Relaxed structures: Hg2ZnS3

In Hg2ZnS3, one Hg atom in 8 was replaced by Cu, Cd or Au. All runs used one cell of 24 atoms, in which the atoms and the lattice relaxed.

Hg2ZnS3 (C2), relaxed in r2SCAN:
{"group": "C2", "cell": {"a": 6.441, "b": 4.513, "c": 9.489, "beta": 96.21}, "sites": [["Hg", "4c", 0.1244, 0.1456, 0.6794], ["S", "2b", 0, 0.4864, 0.5], ["S", "4c", 0.2477, 0.8086, 0.8607], ["Zn", "2a", 0, 0.6053, 0]]}

Hg2ZnS3 (C2), relaxed in PBEsol:
{"group": "C2", "cell": {"a": 6.491, "b": 4.295, "c": 9.275, "beta": 94.39}, "sites": [["Hg", "4c", 0.1413, 0.1559, 0.6767], ["S", "2b", 0, 0.514, 0.5], ["S", "4c", 0.246, 0.2901, 0.1423], ["Zn", "2a", 0, 0.594, 0]]}

Cu substituting for Hg in Hg2ZnS3 (C2), 1 in 8, spin-polarized, relaxed in r2SCAN:
24
Lattice="6.4056 4.4343 -0.2683 -6.4377 4.4784 0.2791 -0.3257 -4.4458 9.3292" pbc="T T T"
Zn 3.153 4.953 -0.051
Zn -0.008 7.146 0.078
Zn -3.23 4.902 0.152
S 4.739 3.629 1.132
S 1.543 1.363 1.231
S -1.725 3.503 1.361
S 1.549 5.947 1.377
Hg 2.306 2.873 2.887
Hg -0.929 5.056 2.94
Hg -0.941 0.76 3.031
Cu -4.53 2.731 3.489
S -6.413 2.224 4.737
S -0.136 2.276 4.678
S -3.495 4.243 4.667
S -3.304 -0.035 4.802
Hg 3.798 2.872 6.196
Hg 0.669 5.144 6.223
Hg 0.64 0.738 6.309
Hg -2.636 2.884 6.41
S 4.541 1.314 7.794
S 1.295 3.612 7.931
S 1.332 -0.815 7.956
S -1.883 1.399 8.113
Zn -0.334 -1.756 9.318

Cu substituting for Hg in Hg2ZnS3 (C2), 1 in 8, spin-polarized, relaxed in PBEsol:
24
Lattice="6.4278 4.212 -0.1709 -6.4622 4.2583 0.1996 -0.2055 -4.2056 9.1237" pbc="T T T"
Zn -0.011 2.498 0.01
Zn 3.172 4.661 -0.011
Zn -3.247 4.595 0.124
Zn 0.004 6.698 0.095
S 4.737 3.335 1.192
S 1.52 1.189 1.273
S -1.739 3.264 1.372
S 1.563 5.559 1.432
Hg 2.222 2.806 2.867
Hg -1.016 0.743 2.976
Hg -1.052 4.884 2.97
Cu -4.496 2.714 3.324
S -3.428 4.188 4.529
S -3.283 0.113 4.644
S -6.387 2.263 4.576
S -0.094 2.275 4.57
Hg 0.835 0.746 6.144
Hg 3.987 2.799 6.082
Hg 0.815 4.968 6.121
Hg -2.468 2.809 6.223
S 4.698 1.192 7.66
S 1.482 -0.85 7.782
S 1.437 3.357 7.767
S -1.753 1.251 7.888

Cd substituting for Hg in Hg2ZnS3 (C2), 1 in 8, relaxed in r2SCAN:
24
Lattice="6.4596 4.3971 -0.2402 -6.478 4.4304 0.3515 -0.3638 -4.3034 9.3851" pbc="T T T"
Zn 3.201 4.846 -0.085
Zn -0.026 2.639 0.071
Zn -0.005 7.034 0.109
Zn -3.255 4.854 0.218
S 4.791 3.54 1.143
S 1.561 1.293 1.305
S 1.57 5.763 1.323
S -1.724 3.514 1.493
Hg 2.259 2.858 2.958
Hg -0.996 0.681 3.075
Hg -0.984 5.078 3.123
Cd -4.313 2.899 3.366
S 3.109 0.085 4.582
S 3.039 4.445 4.559
S -0.195 2.224 4.711
S -6.559 2.287 4.906
Hg 3.796 2.972 6.26
Hg 0.601 0.719 6.362
Hg 0.606 5.21 6.405
Hg -2.611 2.995 6.576
S 4.537 1.447 7.911
S 1.299 -0.803 8.041
S 1.284 3.67 8.072
S -1.926 1.437 8.226

Cd substituting for Hg in Hg2ZnS3 (C2), 1 in 8, relaxed in PBEsol:
24
Lattice="6.5108 4.196 -0.1499 -6.5222 4.2195 0.2624 -0.2485 -4.0989 9.1773" pbc="T T T"
Zn 3.236 4.56 -0.038
Zn -0.028 2.449 0.062
Zn 0.001 6.632 0.107
S 4.823 3.293 1.221
S 1.58 1.143 1.338
S 1.583 5.412 1.363
S -1.727 3.276 1.471
Hg -1.095 0.718 3.036
Hg 2.205 2.802 2.953
Hg -1.05 4.909 3.078
Cd -4.479 2.978 3.158
S -0.049 -1.924 4.484
S 3.183 0.205 4.529
S -0.115 2.243 4.621
S -3.375 0.168 4.672
Hg 4.008 2.853 6.146
Hg 0.801 0.727 6.219
Hg -2.459 2.868 6.349
Hg 0.805 4.996 6.255
S 4.72 1.283 7.775
S 1.455 -0.86 7.868
S 1.446 3.402 7.897
S -1.794 1.283 7.988
Zn -3.511 0.459 9.337

Au substituting for Hg in Hg2ZnS3 (C2), 1 in 8, relaxed in r2SCAN:
24
Lattice="6.2953 4.4822 -0.2108 -6.3717 4.5852 0.2693 -0.2466 -4.4754 9.342" pbc="T T T"
Zn 3.06 4.913 -0.066
Zn -0.143 2.735 0.071
Zn -0.053 7.247 0.077
Zn -3.297 5.088 0.169
S 4.652 3.615 1.17
S 1.441 1.456 1.284
S 1.48 5.93 1.317
S -1.88 3.682 1.514
Hg 2.221 2.932 2.972
Hg -0.909 0.662 3.052
Hg -0.957 5.249 3.069
Au -4.04 2.945 3.181
S 3.073 4.425 4.619
S -0.15 2.23 4.687
S -6.161 2.35 4.713
S -3.274 4.512 4.784
Hg 0.633 0.683 6.306
Hg 3.742 2.883 6.27
Hg 0.689 5.322 6.294
Hg -2.526 3.007 6.46
S 4.501 1.363 7.9
S 1.283 -0.855 7.987
S 1.294 3.761 7.991
S -1.843 1.47 8.148

Au substituting for Hg in Hg2ZnS3 (C2), 1 in 8, relaxed in PBEsol:
24
Lattice="6.3378 4.2849 -0.1364 -6.4078 4.3748 0.1982 -0.1508 -4.2689 9.1554" pbc="T T T"
Zn 3.099 4.634 -0.048
Zn -0.145 2.578 0.082
Zn -3.317 4.804 0.139
Zn -0.041 6.853 0.075
S 4.682 3.376 1.224
S 1.433 1.324 1.309
S 1.494 5.573 1.346
S -1.908 3.448 1.511
Hg 2.177 2.884 2.946
Hg -0.947 0.673 3.007
Hg -1.022 5.083 3.035
Au -4.07 2.83 3.085
S -0.106 2.263 4.597
S -6.164 2.356 4.554
S -3.196 0.08 4.694
S -3.27 4.404 4.658
Hg 0.801 0.708 6.157
Hg 3.909 2.809 6.163
Hg -5.518 0.851 6.324
Hg -2.406 2.892 6.287
S 1.407 -0.883 7.814
S 4.66 1.24 7.757
S 1.427 3.508 7.829
S -1.737 1.315 7.948
